Relaxed structures: TiAl3

A uniaxial stress strained TiAl3 along [110]. Positive strain is tensile. The atoms and the rest of the lattice relaxed, so that the only stress is the imposed one.

TiAl3 (I4/mmm), -2% uniaxial strain along [110], relaxed in PBEsol (our DFT code):
{"group": "Fmmm", "cell": {"a": 5.29, "b": 5.398, "c": 8.583}, "sites": [["Al", "4b", 0, 0, 0.5], ["Al", "8f", 0.25, 0.25, 0.25], ["Ti", "4a", 0, 0, 0]]}

TiAl3 (I4/mmm), -2% uniaxial strain along [110], relaxed in PBE (GPAW):
{"group": "Fmmm", "cell": {"a": 5.333, "b": 5.443, "c": 8.653}, "sites": [["Al", "4b", 0, 0, 0.5], ["Al", "8f", 0.25, 0.25, 0.25], ["Ti", "4a", 0, 0, 0]]}

TiAl3 (I4/mmm), -1% uniaxial strain along [110], relaxed in PBEsol (our DFT code):
{"group": "Fmmm", "cell": {"a": 5.344, "b": 5.398, "c": 8.564}, "sites": [["Al", "4b", 0, 0, 0.5], ["Al", "8f", 0.25, 0.25, 0.25], ["Ti", "4a", 0, 0, 0]]}

TiAl3 (I4/mmm), -1% uniaxial strain along [110], relaxed in PBE (GPAW):
{"group": "Fmmm", "cell": {"a": 5.388, "b": 5.443, "c": 8.634}, "sites": [["Al", "4b", 0, 0, 0.5], ["Al", "8f", 0.25, 0.25, 0.25], ["Ti", "4a", 0, 0, 0]]}

TiAl3 (I4/mmm), +1% uniaxial strain along [110], relaxed in PBEsol (our DFT code):
{"group": "Fmmm", "cell": {"a": 5.398, "b": 5.452, "c": 8.529}, "sites": [["Al", "4b", 0, 0, 0.5], ["Al", "8f", 0.25, 0.25, 0.25], ["Ti", "4a", 0, 0, 0]]}

TiAl3 (I4/mmm), +1% uniaxial strain along [110], relaxed in PBE (GPAW):
{"group": "Fmmm", "cell": {"a": 5.441, "b": 5.497, "c": 8.598}, "sites": [["Al", "4b", 0, 0, 0.5], ["Al", "8f", 0.25, 0.25, 0.25], ["Ti", "4a", 0, 0, 0]]}

TiAl3 (I4/mmm), +2% uniaxial strain along [110], relaxed in PBEsol (our DFT code):
{"group": "Fmmm", "cell": {"a": 5.397, "b": 5.506, "c": 8.512}, "sites": [["Al", "4b", 0, 0, 0.5], ["Al", "8f", 0.25, 0.25, 0.25], ["Ti", "4a", 0, 0, 0]]}

TiAl3 (I4/mmm), +2% uniaxial strain along [110], relaxed in PBE (GPAW):
{"group": "Fmmm", "cell": {"a": 5.44, "b": 5.551, "c": 8.581}, "sites": [["Al", "4b", 0, 0, 0.5], ["Al", "8f", 0.25, 0.25, 0.25], ["Ti", "4a", 0, 0, 0]]}

TiAl3 (I4/mmm), +2% uniaxial strain along [110], relaxed in r2SCAN (our DFT code):
{"group": "Fmmm", "cell": {"a": 5.411, "b": 5.52, "c": 8.524}, "sites": [["Al", "4b", 0, 0, 0.5], ["Al", "8f", 0.25, 0.25, 0.25], ["Ti", "4a", 0, 0, 0]]}

TiAl3 (I4/mmm), +2% uniaxial strain along [110], other dimensions held, relaxed in PBEsol (our DFT code):
{"group": "Fmmm", "cell": {"a": 5.398, "b": 5.506, "c": 8.546}, "sites": [["Al", "4b", 0, 0, 0.5], ["Al", "8f", 0.25, 0.25, 0.25], ["Ti", "4a", 0, 0, 0]]}

TiAl3 (I4/mmm), +2% uniaxial strain along [110], other dimensions held, relaxed in PBE (GPAW):
{"group": "Fmmm", "cell": {"a": 5.442, "b": 5.551, "c": 8.616}, "sites": [["Al", "4b", 0, 0, 0.5], ["Al", "8f", 0.25, 0.25, 0.25], ["Ti", "4a", 0, 0, 0]]}
